Relaxed structures: Au3In5Sn

One point defect at a time was put into Au3In5Sn: Au-on-In antisite (site 1 of 5); In vacancy (site 4 of 5). The perfect cell has 36 atoms. Its lattice was held, and the atoms relaxed.

Au3In5Sn (P3m1), relaxed in r2SCAN (VASP):
{"group": "P3m1", "cell": {"a": 4.699, "c": 11.271}, "sites": [["Au", "1a", 0, 0, 0.3352], ["Au", "1b", "1/3", "2/3", 0.6659], ["Au", "1c", "2/3", "1/3", 0.9993], ["In", "1a", 0, 0, 0.0858], ["In", "1a", 0, 0, 0.5853], ["In", "1b", "1/3", "2/3", 0.4141], ["In", "1c", "2/3", "1/3", 0.2525], ["In", "1c", "2/3", "1/3", 0.744], ["Sn", "1b", "1/3", "2/3", 0.9178]]}

Au3In5Sn (P3m1), relaxed in PBEsol (VASP):
{"group": "P3m1", "cell": {"a": 4.671, "c": 11.199}, "sites": [["Au", "1a", 0, 0, 0.3352], ["Au", "1b", "1/3", "2/3", 0.666], ["Au", "1c", "2/3", "1/3", 0.9992], ["In", "1a", 0, 0, 0.0856], ["In", "1a", 0, 0, 0.5854], ["In", "1b", "1/3", "2/3", 0.4141], ["In", "1c", "2/3", "1/3", 0.2525], ["In", "1c", "2/3", "1/3", 0.744], ["Sn", "1b", "1/3", "2/3", 0.918]]}

A neutral Au-on-In antisite (site 1 of 5) in Au3In5Sn (P3m1), 36-atom cell, relaxed in r2SCAN (VASP):
{"group": "P3m1", "cell": {"a": 9.399, "c": 11.271}, "sites": [["Au", "1a", 0, 0, 0.0053], ["Au", "1a", 0, 0, 0.7412], ["Au", "1b", "1/3", "2/3", 0.6661], ["Au", "1c", "2/3", "1/3", 0.3288], ["Au", "3d", 0.1672, 0.3344, 0.338], ["Au", "3d", 0.342, 0.171, 0.6646], ["Au", "3d", 0.5008, 0.0016, 0.9984], ["In", "1a", 0, 0, 0.2567], ["In", "1b", "1/3", "2/3", 0.4192], ["In", "1c", "2/3", "1/3", 0.0785], ["In", "1c", "2/3", "1/3", 0.5789], ["In", "3d", 0.0014, 0.5007, 0.2528], ["In", "3d", 0.0018, 0.5009, 0.7448], ["In", "3d", 0.1597, 0.3194, 0.5907], ["In", "3d", 0.1673, 0.3346, 0.0867], ["In", "3d", 0.335, 0.1675, 0.4133], ["Sn", "1b", "1/3", "2/3", 0.9186], ["Sn", "3d", 0.3227, 0.1613, 0.9128]]}

A neutral Au-on-In antisite (site 1 of 5) in Au3In5Sn (P3m1), 36-atom cell, relaxed in PBEsol (VASP):
{"group": "P3m1", "cell": {"a": 9.341, "c": 11.199}, "sites": [["Au", "1a", 0, 0, 0.3289], ["Au", "1b", "1/3", "2/3", 0.007], ["Au", "1b", "1/3", "2/3", 0.7458], ["Au", "1c", "2/3", "1/3", 0.6659], ["Au", "3d", 0.1632, 0.3264, 0.6643], ["Au", "3d", 0.3316, 0.1658, 0.9976], ["Au", "3d", 0.5007, 0.0014, 0.3382], ["In", "1a", 0, 0, 0.0783], ["In", "1a", 0, 0, 0.5796], ["In", "1b", "1/3", "2/3", 0.2573], ["In", "1c", "2/3", "1/3", 0.4189], ["In", "3d", 0.0136, 0.5068, 0.591], ["In", "3d", 0.1658, 0.3316, 0.4133], ["In", "3d", 0.3347, 0.1673, 0.2522], ["In", "3d", 0.3347, 0.1673, 0.7442], ["In", "3d", 0.5009, 0.0018, 0.0869], ["Sn", "1c", "2/3", "1/3", 0.9182], ["Sn", "3d", 0.1726, 0.3452, 0.9124]]}

A neutral In vacancy (site 4 of 5) in Au3In5Sn (P3m1), 36-atom cell, relaxed in r2SCAN (VASP):
{"group": "P3m1", "cell": {"a": 9.399, "c": 11.271}, "sites": [["Au", "1a", 0, 0, 0.3425], ["Au", "1b", "1/3", "2/3", 0.0013], ["Au", "1c", "2/3", "1/3", 0.6574], ["Au", "3d", 0.1687, 0.3374, 0.6717], ["Au", "3d", 0.3384, 0.1692, 0.9968], ["Au", "3d", 0.501, 0.002, 0.3324], ["In", "1a", 0, 0, 0.5913], ["In", "1b", "1/3", "2/3", 0.255], ["In", "1b", "1/3", "2/3", 0.7538], ["In", "1c", "2/3", "1/3", 0.404], ["In", "3d", 0.0003, 0.5002, 0.0845], ["In", "3d", 0.0019, 0.5009, 0.5822], ["In", "3d", 0.1672, 0.3345, 0.4169], ["In", "3d", 0.3163, 0.1581, 0.2451], ["In", "3d", 0.3352, 0.1676, 0.743], ["Sn", "1c", "2/3", "1/3", 0.9112], ["Sn", "3d", 0.1607, 0.3214, 0.9269]]}

A neutral In vacancy (site 4 of 5) in Au3In5Sn (P3m1), 36-atom cell, relaxed in PBEsol (VASP):
{"group": "P3m1", "cell": {"a": 9.341, "c": 11.199}, "sites": [["Au", "1a", 0, 0, 0.3419], ["Au", "1b", "1/3", "2/3", 0.0009], ["Au", "1c", "2/3", "1/3", 0.6577], ["Au", "3d", 0.1686, 0.3372, 0.6716], ["Au", "3d", 0.3383, 0.1691, 0.9969], ["Au", "3d", 0.501, 0.0019, 0.3326], ["In", "1a", 0, 0, 0.591], ["In", "1b", "1/3", "2/3", 0.2546], ["In", "1b", "1/3", "2/3", 0.7532], ["In", "1c", "2/3", "1/3", 0.4044], ["In", "3d", 0.0004, 0.5002, 0.0843], ["In", "3d", 0.002, 0.501, 0.5826], ["In", "3d", 0.1672, 0.3344, 0.4168], ["In", "3d", 0.3173, 0.1587, 0.2454], ["In", "3d", 0.3352, 0.1676, 0.743], ["Sn", "1c", "2/3", "1/3", 0.9115], ["Sn", "3d", 0.1606, 0.3213, 0.9268]]}
